Relaxed structures: MnCo2Ge

The amount of As in MnCo2Ge was varied, by putting it in place of one Mn atom in cells of 32 and 16 atoms. In each cell the atoms and the lattice relaxed.

MnCo2Ge (Fm-3m), spin-polarized, relaxed in HSEsol:
{"group": "Fm-3m", "cell": {"a": 5.655}, "sites": [["Co", "8c", 0.25, 0.25, 0.25], ["Ge", "4b", 0, 0, 0.5], ["Mn", "4a", 0, 0, 0]]}

As substituting for Mn in MnCo2Ge (Fm-3m), 12.5% As, spin-polarized, relaxed in r2SCAN:
{"group": "Fm-3m", "cell": {"a": 11.412}, "sites": [["As", "4a", 0, 0, 0], ["Co", "32f", 0.1218, 0.1218, 0.1218], ["Co", "32f", 0.1258, 0.1258, 0.3742], ["Ge", "8c", 0.25, 0.25, 0.25], ["Ge", "24e", 0, 0, 0.2574], ["Mn", "4b", 0, 0, 0.5], ["Mn", "24d", 0, 0.25, 0.25]]}

As substituting for Mn in MnCo2Ge (Fm-3m), 12.5% As, spin-polarized, relaxed in PBEsol:
{"group": "Fm-3m", "cell": {"a": 11.349}, "sites": [["As", "4a", 0, 0, 0], ["Co", "32f", 0.1221, 0.1221, 0.1221], ["Co", "32f", 0.1259, 0.1259, 0.3741], ["Ge", "8c", 0.25, 0.25, 0.25], ["Ge", "24e", 0, 0, 0.2574], ["Mn", "4b", 0, 0, 0.5], ["Mn", "24d", 0, 0.25, 0.25]]}

As substituting for Mn in MnCo2Ge (Fm-3m), 12.5% As, spin-polarized, relaxed in r2SCAN+rVV10:
{"group": "Fm-3m", "cell": {"a": 11.377}, "sites": [["As", "4a", 0, 0, 0], ["Co", "32f", 0.1219, 0.1219, 0.1219], ["Co", "32f", 0.1258, 0.1258, 0.3742], ["Ge", "8c", 0.25, 0.25, 0.25], ["Ge", "24e", 0, 0, 0.2572], ["Mn", "4b", 0, 0, 0.5], ["Mn", "24d", 0, 0.25, 0.25]]}

As substituting for Mn in MnCo2Ge (Fm-3m), 25% As, spin-polarized, relaxed in r2SCAN:
{"group": "Pm-3m", "cell": {"a": 5.727}, "sites": [["As", "1a", 0, 0, 0], ["Co", "8g", 0.2455, 0.2455, 0.2455], ["Ge", "1b", 0.5, 0.5, 0.5], ["Ge", "3d", 0, 0, 0.5], ["Mn", "3c", 0, 0.5, 0.5]]}

As substituting for Mn in MnCo2Ge (Fm-3m), 25% As, spin-polarized, relaxed in PBEsol:
{"group": "Pm-3m", "cell": {"a": 5.697}, "sites": [["As", "1a", 0, 0, 0], ["Co", "8g", 0.2466, 0.2466, 0.2466], ["Ge", "1b", 0.5, 0.5, 0.5], ["Ge", "3d", 0, 0, 0.5], ["Mn", "3c", 0, 0.5, 0.5]]}

As substituting for Mn in MnCo2Ge (Fm-3m), 25% As, spin-polarized, relaxed in r2SCAN+rVV10:
{"group": "Pm-3m", "cell": {"a": 5.708}, "sites": [["As", "1a", 0, 0, 0], ["Co", "8g", 0.2457, 0.2457, 0.2457], ["Ge", "1b", 0.5, 0.5, 0.5], ["Ge", "3d", 0, 0, 0.5], ["Mn", "3c", 0, 0.5, 0.5]]}

As substituting for Mn in MnCo2Ge (Fm-3m), 25% As, spin-polarized, relaxed in HSEsol:
{"group": "Pm-3m", "cell": {"a": 5.685}, "sites": [["As", "1a", 0, 0, 0], ["Co", "8g", 0.2437, 0.2437, 0.2437], ["Ge", "1b", 0.5, 0.5, 0.5], ["Ge", "3d", 0, 0, 0.5], ["Mn", "3c", 0, 0.5, 0.5]]}

As substituting for Mn in MnCo2Ge (Fm-3m), 25% As, spin-polarized, relaxed in HSE06:
{"group": "Pm-3m", "cell": {"a": 5.758}, "sites": [["As", "1a", 0, 0, 0], ["Co", "8g", 0.2432, 0.2432, 0.2432], ["Ge", "1b", 0.5, 0.5, 0.5], ["Ge", "3d", 0, 0, 0.5], ["Mn", "3c", 0, 0.5, 0.5]]}
